Relaxed structures: Mo6PtAl

A uniaxial stress strained Mo6PtAl along [001]. Positive strain is tensile. The atoms and the rest of the lattice relaxed, so that the only stress is the imposed one.

Mo6PtAl (Pm-3), -2% uniaxial strain along [001], relaxed in PBEsol (VASP):
{"group": "Pmmm", "cell": {"a": 4.844, "b": 4.965, "c": 4.966}, "sites": [["Al", "1a", 0, 0, 0], ["Mo", "2k", 0.2455, 0.5, 0], ["Mo", "2n", 0, 0.2452, 0.5], ["Mo", "2s", 0.5, 0, 0.2467], ["Pt", "1h", 0.5, 0.5, 0.5]]}

Mo6PtAl (Pm-3), -1% uniaxial strain along [001], relaxed in PBEsol (VASP):
{"group": "Pmmm", "cell": {"a": 4.893, "b": 4.954, "c": 4.954}, "sites": [["Al", "1a", 0, 0, 0], ["Mo", "2k", 0.2457, 0.5, 0], ["Mo", "2n", 0, 0.2456, 0.5], ["Mo", "2s", 0.5, 0, 0.2463], ["Pt", "1h", 0.5, 0.5, 0.5]]}

Mo6PtAl (Pm-3), +1% uniaxial strain along [001], relaxed in PBEsol (VASP):
{"group": "Pmmm", "cell": {"a": 4.932, "b": 4.932, "c": 4.992}, "sites": [["Al", "1a", 0, 0, 0], ["Mo", "2k", 0.2461, 0.5, 0], ["Mo", "2n", 0, 0.2455, 0.5], ["Mo", "2s", 0.5, 0, 0.2461], ["Pt", "1h", 0.5, 0.5, 0.5]]}

Mo6PtAl (Pm-3), +2% uniaxial strain along [001], relaxed in PBEsol (VASP):
{"group": "Pmmm", "cell": {"a": 4.922, "b": 4.922, "c": 5.042}, "sites": [["Al", "1a", 0, 0, 0], ["Mo", "2k", 0.2463, 0.5, 0], ["Mo", "2n", 0, 0.2451, 0.5], ["Mo", "2s", 0.5, 0, 0.2463], ["Pt", "1h", 0.5, 0.5, 0.5]]}

Mo6PtAl (Pm-3), +2% uniaxial strain along [001], other dimensions held, relaxed in PBEsol (VASP):
{"group": "Pmmm", "cell": {"a": 4.943, "b": 4.943, "c": 5.042}, "sites": [["Al", "1a", 0, 0, 0], ["Mo", "2j", 0.2452, 0, 0.5], ["Mo", "2o", 0.5, 0.2463, 0], ["Mo", "2r", 0, 0.5, 0.2462], ["Pt", "1h", 0.5, 0.5, 0.5]]}
